Relaxed structures: Mg3Cd2ZnTe6

One point defect at a time was put into Mg3Cd2ZnTe6: Zn-on-Mg antisite (site 2 of 2); Cd vacancy. The perfect cell has 48 atoms. Its lattice was held, and the atoms relaxed.

Mg3Cd2ZnTe6 (P-4m2), relaxed in r2SCAN+rVV10:
{"group": "P-4m2", "cell": {"a": 4.528, "c": 19.248}, "sites": [["Cd", "2e", 0, 0, 0.1707], ["Mg", "1b", 0.5, 0.5, 0], ["Mg", "2f", 0.5, 0.5, 0.3413], ["Te", "2g", 0, 0.5, 0.2579], ["Te", "2g", 0, 0.5, 0.5746], ["Te", "2g", 0, 0.5, 0.9165], ["Zn", "1d", 0, 0, 0.5]]}

A neutral Zn-on-Mg antisite (site 2 of 2) in Mg3Cd2ZnTe6 (P-4m2), 48-atom cell, relaxed in r2SCAN:
48
Lattice="0 9.1024 0 -9.1024 0 0 4.5512 4.5512 19.3363" pbc="T T T"
Mg -6.827 2.276 0.001
Mg -2.276 2.276 0.019
Mg -6.827 6.827 0.005
Mg -2.276 6.827 0.047
Te -6.827 4.548 1.619
Te -6.827 9.105 1.619
Te -2.276 4.535 1.662
Te -2.276 9.118 1.662
Cd -4.573 4.525 3.336
Cd 0.022 4.525 3.336
Cd -4.573 9.128 3.336
Cd 0.022 9.128 3.336
Te -4.551 6.827 4.99
Te 0 6.827 4.99
Te -4.637 2.276 5.071
Te 0.086 2.276 5.071
Zn -6.827 2.276 6.618
Mg -2.276 2.276 6.596
Mg -6.827 6.827 6.591
Mg -2.276 6.827 6.597
Te -6.827 4.476 8.15
Te -2.276 4.548 8.213
Te -2.276 9.105 8.213
Te -6.827 9.177 8.15
Zn -4.567 4.53 9.632
Zn 0.016 4.53 9.632
Zn -4.567 9.123 9.632
Zn 0.016 9.123 9.632
Te -4.571 6.827 11.064
Te 0.02 6.827 11.064
Te -4.553 11.378 11.106
Te 0.002 11.378 11.106
Mg -2.276 6.827 12.687
Mg 2.276 6.827 12.721
Mg -2.276 11.378 12.733
Mg 2.276 11.378 12.735
Te -2.276 4.562 14.335
Te 2.276 4.554 14.344
Te -2.276 9.091 14.335
Te 2.276 9.099 14.344
Cd -4.55 4.55 16.036
Cd -0.001 4.55 16.036
Cd -4.55 9.103 16.036
Cd -0.001 9.103 16.036
Te -4.555 6.827 17.727
Te 0.004 6.827 17.727
Te -4.561 11.378 17.735
Te 0.01 11.378 17.735

A neutral Zn-on-Mg antisite (site 2 of 2) in Mg3Cd2ZnTe6 (P-4m2), 48-atom cell, relaxed in PBEsol:
48
Lattice="0 9.0427 0 -9.0427 0 0 4.5213 4.5213 19.1955" pbc="T T T"
Mg -6.782 2.261 0.001
Mg -2.261 2.261 0.02
Mg -6.782 6.782 0.004
Mg -2.261 6.782 0.054
Te -6.782 4.518 1.621
Te -6.782 9.046 1.621
Te -2.261 4.503 1.669
Te -2.261 9.061 1.669
Cd -4.544 4.494 3.314
Cd 0.023 4.494 3.314
Cd -4.544 9.07 3.314
Cd 0.023 9.07 3.314
Te -4.522 6.782 4.938
Te 0.001 6.782 4.938
Te -4.617 2.261 5.025
Te 0.095 2.261 5.025
Mg -2.261 2.261 6.538
Mg -6.782 6.782 6.543
Mg -2.261 6.782 6.545
Zn -6.782 2.261 6.564
Te -6.782 4.437 8.091
Te -6.782 9.127 8.091
Te -2.261 4.517 8.162
Te -2.261 9.047 8.162
Zn -4.54 4.499 9.558
Zn 0.018 4.499 9.558
Zn -4.54 9.065 9.558
Zn 0.018 9.065 9.558
Te -4.544 6.782 10.967
Te 0.022 6.782 10.967
Te -4.523 11.303 11.015
Te 0.002 11.303 11.015
Mg -2.261 6.782 12.591
Mg 2.261 6.782 12.632
Mg -2.261 11.303 12.646
Mg 2.261 11.303 12.646
Te -2.261 4.535 14.247
Te -2.261 9.029 14.247
Te 2.261 4.525 14.257
Te 2.261 9.039 14.257
Cd -4.52 4.52 15.921
Cd -0.002 4.52 15.921
Cd -4.52 9.044 15.921
Cd -0.002 9.044 15.921
Te -4.526 6.782 17.586
Te 0.005 6.782 17.586
Te -4.533 11.303 17.594
Te 0.012 11.303 17.594

A neutral Zn-on-Mg antisite (site 2 of 2) in Mg3Cd2ZnTe6 (P-4m2), 48-atom cell, relaxed in r2SCAN+rVV10:
48
Lattice="0 9.0557 0 -9.0557 0 0 4.5278 4.5278 19.2484" pbc="T T T"
Mg -6.792 2.264 0
Mg -2.264 2.264 0.019
Mg -6.792 6.792 0.004
Mg -2.264 6.792 0.051
Te -6.792 4.525 1.613
Te -6.792 9.059 1.613
Te -2.264 4.511 1.659
Te -2.264 9.073 1.659
Cd -4.55 4.5 3.323
Cd 0.023 4.5 3.323
Cd -4.55 9.083 3.323
Cd 0.023 9.083 3.323
Te -4.616 2.264 5.05
Te 0.088 2.264 5.05
Te -4.529 6.792 4.967
Te 0.001 6.792 4.967
Zn -6.792 2.264 6.591
Mg -2.264 2.264 6.563
Mg -6.792 6.792 6.563
Mg -2.264 6.792 6.566
Te -6.792 4.452 8.114
Te -6.792 9.131 8.114
Te -2.264 4.524 8.177
Te -2.264 9.059 8.177
Zn -4.544 4.506 9.587
Zn 0.017 4.506 9.587
Zn -4.544 9.077 9.587
Zn 0.017 9.077 9.587
Te -4.548 6.792 11.009
Te 0.02 6.792 11.009
Te -4.53 11.32 11.053
Te 0.002 11.32 11.053
Mg -2.264 6.792 12.626
Mg 2.264 6.792 12.663
Mg -2.264 11.32 12.675
Mg 2.264 11.32 12.676
Te -2.264 4.54 14.27
Te 2.264 4.531 14.279
Te -2.264 9.044 14.27
Te 2.264 9.052 14.279
Cd -4.526 4.527 15.962
Cd -0.001 4.527 15.962
Cd -4.526 9.057 15.962
Cd -0.001 9.057 15.962
Te -4.532 6.792 17.645
Te 0.005 6.792 17.645
Te -4.539 11.32 17.654
Te 0.011 11.32 17.654

A neutral Cd vacancy in Mg3Cd2ZnTe6 (P-4m2), 48-atom cell, spin-polarized, relaxed in r2SCAN:
{"group": "Imm2", "cell": {"a": 9.102, "b": 9.102, "c": 38.673}, "sites": [["Cd", "2a", 0, 0, 0.0849], ["Cd", "2a", 0, 0, 0.4141], ["Cd", "2a", 0, 0, 0.5849], ["Cd", "2a", 0, 0, 0.916], ["Cd", "2b", 0, 0.5, 0.0844], ["Cd", "2b", 0, 0.5, 0.5848], ["Cd", "2b", 0, 0.5, 0.9146], ["Mg", "8e", 0.2454, 0.2506, 0.3307], ["Mg", "8e", 0.2496, 0.2561, 0.4987], ["Mg", "8e", 0.25, 0.2499, 0.6706], ["Te", "4c", 0.2365, 0.5, 0.4555], ["Te", "4c", 0.2493, 0, 0.2879], ["Te", "4c", 0.2495, 0, 0.4583], ["Te", "4c", 0.2496, 0.5, 0.1287], ["Te", "4c", 0.2498, 0.5, 0.2877], ["Te", "4c", 0.2499, 0.5, 0.6288], ["Te", "4d", 0, 0.249, 0.8712], ["Te", "4d", 0, 0.249, 0.0411], ["Te", "4d", 0, 0.25, 0.2128], ["Te", "4d", 0, 0.2501, 0.7129], ["Te", "4d", 0, 0.2501, 0.5413], ["Te", "4d", 0, 0.2612, 0.3735], ["Zn", "2a", 0, 0, 0.2505], ["Zn", "2a", 0, 0, 0.7505], ["Zn", "2b", 0, 0.5, 0.2505], ["Zn", "2b", 0, 0.5, 0.7507]]}

A neutral Cd vacancy in Mg3Cd2ZnTe6 (P-4m2), 48-atom cell, spin-polarized, relaxed in PBEsol:
{"group": "Imm2", "cell": {"a": 9.043, "b": 9.043, "c": 38.391}, "sites": [["Cd", "2a", 0, 0, 0.0837], ["Cd", "2a", 0, 0, 0.5845], ["Cd", "2a", 0, 0, 0.9147], ["Cd", "2b", 0, 0.5, 0.0847], ["Cd", "2b", 0, 0.5, 0.4133], ["Cd", "2b", 0, 0.5, 0.5845], ["Cd", "2b", 0, 0.5, 0.9165], ["Mg", "8e", 0.2419, 0.249, 0.3316], ["Mg", "8e", 0.2493, 0.2409, 0.4979], ["Mg", "8e", 0.2498, 0.2503, 0.6705], ["Te", "4c", 0.2294, 0, 0.4532], ["Te", "4c", 0.2485, 0.5, 0.2884], ["Te", "4c", 0.2488, 0.5, 0.4578], ["Te", "4c", 0.2492, 0, 0.1279], ["Te", "4c", 0.2495, 0, 0.2879], ["Te", "4c", 0.2497, 0, 0.6282], ["Te", "4d", 0, 0.2305, 0.376], ["Te", "4d", 0, 0.2497, 0.7135], ["Te", "4d", 0, 0.2498, 0.5411], ["Te", "4d", 0, 0.2501, 0.2132], ["Te", "4d", 0, 0.2516, 0.8717], ["Te", "4d", 0, 0.252, 0.0408], ["Zn", "2a", 0, 0, 0.2507], ["Zn", "2a", 0, 0, 0.7514], ["Zn", "2b", 0, 0.5, 0.2508], ["Zn", "2b", 0, 0.5, 0.7509]]}

A neutral Cd vacancy in Mg3Cd2ZnTe6 (P-4m2), 48-atom cell, spin-polarized, relaxed in r2SCAN+rVV10:
{"group": "Imm2", "cell": {"a": 9.056, "b": 9.056, "c": 38.497}, "sites": [["Cd", "2a", 0, 0, 0.0848], ["Cd", "2a", 0, 0, 0.4136], ["Cd", "2a", 0, 0, 0.5848], ["Cd", "2a", 0, 0, 0.9165], ["Cd", "2b", 0, 0.5, 0.0839], ["Cd", "2b", 0, 0.5, 0.5847], ["Cd", "2b", 0, 0.5, 0.9146], ["Mg", "8e", 0.2439, 0.2513, 0.3312], ["Mg", "8e", 0.249, 0.2577, 0.4982], ["Mg", "8e", 0.2499, 0.2498, 0.6706], ["Te", "4c", 0.2313, 0.5, 0.4543], ["Te", "4c", 0.2487, 0, 0.2884], ["Te", "4c", 0.2491, 0, 0.4581], ["Te", "4c", 0.2492, 0.5, 0.1285], ["Te", "4c", 0.2497, 0.5, 0.2879], ["Te", "4c", 0.2499, 0.5, 0.6287], ["Te", "4d", 0, 0.2483, 0.0406], ["Te", "4d", 0, 0.2484, 0.8713], ["Te", "4d", 0, 0.2498, 0.2129], ["Te", "4d", 0, 0.2501, 0.5411], ["Te", "4d", 0, 0.2504, 0.7132], ["Te", "4d", 0, 0.2667, 0.3746], ["Zn", "2a", 0, 0, 0.2507], ["Zn", "2a", 0, 0, 0.7507], ["Zn", "2b", 0, 0.5, 0.2506], ["Zn", "2b", 0, 0.5, 0.7512]]}
